Relaxed structures: TiMn2Ga3

Films of TiMn2Ga3 with (100) faces were cut to different thicknesses. Each has the bulk's composition, and bare surfaces. Indices refer to the conventional cell of the ordered crystal (Cmmm). On the tetragonal axes of the simpler crystal in which Ti and Mn aren't told apart, (100) is of the type {110}. The in-plane lattice was held at the bulk's, and all atoms relaxed.

TiMn2Ga3 (Cmmm), spin-polarized, relaxed in r2SCAN (doubtful):
{"group": "Cmmm", "cell": {"a": 3.866, "b": 11.691, "c": 3.881}, "sites": [["Ga", "2c", 0, 0.5, 0.5], ["Ga", "4j", 0, 0.1683, 0.5], ["Mn", "4i", 0, 0.3297, 0], ["Ti", "2a", 0, 0, 0]]}

The (100) surface of TiMn2Ga3 (Cmmm), 3.8 Å film, spin-polarized, relaxed in PBEsol (doubtful):
12
Lattice="11.3596 0 0 0 3.7837 0 0 0 14.91" pbc="T T F"
Ti 5.68 0 6.357
Ga 3.606 1.892 6.357
Ga 7.753 1.892 6.357
Ga 0 1.892 6.515
Mn 1.735 0 6.78
Mn 9.624 0 6.78
Mn 3.945 0 8.13
Mn 7.415 0 8.13
Ga 5.68 1.892 8.395
Ti 0 0 8.553
Ga 2.073 1.892 8.553
Ga 9.286 1.892 8.553

The (100) surface of TiMn2Ga3 (Cmmm), 3.8 Å film, spin-polarized, relaxed in r2SCAN (doubtful):
12
Lattice="11.6888 0 0 0 3.8811 0 0 0 14.91" pbc="T T F"
Ti 5.844 0 6.428
Ga 3.846 1.941 6.431
Ga 7.843 1.941 6.431
Mn 1.874 0 6.48
Mn 9.815 0 6.48
Ga 0 1.941 6.495
Mn 3.97 0 8.43
Mn 7.719 0 8.43
Ga 5.844 1.941 8.415
Ti 0 0 8.482
Ga 1.999 1.941 8.479
Ga 9.69 1.941 8.479

The (100) surface of TiMn2Ga3 (Cmmm), 5.7 Å film, spin-polarized, relaxed in PBEsol (doubtful):
18
Lattice="11.3596 0 0 0 3.7837 0 0 0 16.82" pbc="T T F"
Ga 0 1.892 6.349
Ga 3.715 1.892 6.419
Ga 7.644 1.892 6.419
Ti 5.68 0 6.538
Mn 1.863 0 6.572
Mn 9.497 0 6.572
Ti 0 0 8.41
Mn 3.82 0 8.41
Mn 7.539 0 8.41
Ga 1.967 1.892 8.41
Ga 5.68 1.892 8.41
Ga 9.393 1.892 8.41
Mn 1.863 0 10.248
Mn 9.497 0 10.248
Ti 5.68 0 10.283
Ga 3.715 1.892 10.401
Ga 7.644 1.892 10.401
Ga 0 1.892 10.471

The (100) surface of TiMn2Ga3 (Cmmm), 5.7 Å film, spin-polarized, relaxed in r2SCAN (doubtful):
18
Lattice="11.6888 0 0 0 3.8811 0 0 0 16.82" pbc="T T F"
Mn 1.922 0 6.386
Mn 9.767 0 6.386
Ga 0 1.941 6.354
Ti 5.844 0 6.534
Ga 3.886 1.941 6.481
Ga 7.803 1.941 6.481
Ti 0 0 8.41
Mn 3.836 0 8.41
Mn 7.852 0 8.41
Ga 1.961 1.941 8.41
Ga 5.844 1.941 8.41
Ga 9.727 1.941 8.41
Ti 5.844 0 10.286
Ga 3.886 1.941 10.339
Ga 7.803 1.941 10.339
Mn 1.922 0 10.435
Mn 9.767 0 10.435
Ga 0 1.941 10.466

The (100) surface of TiMn2Ga3 (Cmmm), 7.6 Å film, spin-polarized, relaxed in PBEsol (doubtful):
24
Lattice="11.3596 0 0 0 3.7837 0 0 0 18.73" pbc="T T F"
Ga 0 1.892 6.386
Ga 3.696 1.892 6.412
Ga 7.664 1.892 6.412
Ti 5.68 0 6.501
Mn 1.829 0 6.623
Mn 9.53 0 6.623
Ga 5.68 1.892 8.333
Mn 3.78 0 8.39
Mn 7.58 0 8.39
Ga 1.945 1.892 8.433
Ga 9.414 1.892 8.433
Ti 0 0 8.469
Mn 1.9 0 10.34
Ti 5.68 0 10.261
Mn 9.46 0 10.34
Ga 3.735 1.892 10.297
Ga 7.625 1.892 10.297
Ga 0 1.892 10.397
Mn 3.85 0 12.107
Mn 7.509 0 12.107
Ti 0 0 12.229
Ga 1.984 1.892 12.318
Ga 5.68 1.892 12.344
Ga 9.376 1.892 12.318

The (100) surface of TiMn2Ga3 (Cmmm), 7.6 Å film, spin-polarized, relaxed in r2SCAN (doubtful):
24
Lattice="11.6888 0 0 0 3.8811 0 0 0 18.73" pbc="T T F"
Mn 1.939 0 6.389
Mn 9.75 0 6.389
Ga 0 1.941 6.384
Ga 3.879 1.941 6.425
Ga 7.81 1.941 6.425
Ti 5.844 0 6.484
Ti 0 0 8.404
Mn 3.879 0 8.386
Mn 7.81 0 8.386
Ga 1.985 1.941 8.391
Ga 5.844 1.941 8.367
Ga 9.704 1.941 8.391
Mn 1.966 0 10.344
Ti 5.844 0 10.326
Mn 9.723 0 10.344
Ga 3.859 1.941 10.339
Ga 7.829 1.941 10.339
Ga 0 1.941 10.363
Ti 0 0 12.246
Mn 3.905 0 12.341
Mn 7.784 0 12.341
Ga 1.966 1.941 12.305
Ga 5.844 1.941 12.346
Ga 9.723 1.941 12.305
